In6C3N2 (R-3m)

This crystal was built from Al6C3N2 (R-3m) by replacing Al by In.

The geometry is from r2SCAN (our DFT code, 500 eV cutoff) under symmetry constraints. Values from the hybrid HSE06 (our DFT code) and PBEsol (our DFT code) follow a separate relaxation.

Computing times, on virtual CPUs of a shared AMD EPYC server
Method | k-points | One run
r2SCAN (our DFT code) | 10×10×10 | 2.1 min on 1 CPU
PBEsol (our DFT code) | 10×10×10 | 76 s on 1 CPU
mTASK (VASP) | 10×10×10 | not given
r2SCAN (our DFT code, second run) | 10×10×10 | 78 s on 1 CPU
HSE06 (our DFT code) | 10×10×10 | 51 s on 16 CPUs
One run is the wall time to compute the 11-atom cell from scratch, at fixed geometry with those k-points, plus any analysis of its bands, orbitals and charges, which differs between methods.

The formation energy's elemental references include diamond-cubic C. HSE06 tends to make a metal's bands too wide and its moments too large, so a GGA is often nearer to measurement. The density of states is a broadened average over interpolated bands, and can be 20% or more from the value at the Fermi level itself.

The crystal is trigonal (R-3m). Its primitive cell in POSCAR format:
In6C3N2
1.0
1.8371 3.182 0
-1.8371 3.182 0
0 -2.1213 15.6257
C N In
3 2 6
Direct
0 0 0
0.1331 0.1331 0.3994
0.8669 0.8669 0.6006
0.2637 0.2637 0.7911
0.7363 0.7363 0.2089
0.0856 0.0856 0.2569
0.9144 0.9144 0.7431
0.1921 0.1921 0.5763
0.8079 0.8079 0.4237
0.3087 0.3087 0.926
0.6913 0.6913 0.074

Property | Method and value
Formation energy (eV/atom) | r2SCAN gives 0.547, HSE06 gives 0.694, PBEsol gives 0.663
Volume per atom (Å³) | r2SCAN gives 16.61, HSE06 gives 16.46, PBEsol gives 16.40
Bulk modulus (GPa) | r2SCAN gives 114, PBEsol gives 113
Density of states within 0.4 eV of E_F (states/eV per atom) | r2SCAN gives 0.10, HSE06 gives 0.06, PBEsol gives 0.12
Shear modulus (GPa) | r2SCAN gives 53, PBEsol gives 50
Debye temperature from elasticity (K) | r2SCAN gives 361, PBEsol gives 350

It has no band gap in r2SCAN. It has none in HSE06 either.

At 0 K, the machine-learned potential MACE-MPA-0 finds no imaginary vibration in a supercell of 44 atoms. In r2SCAN it is unstable against its elements.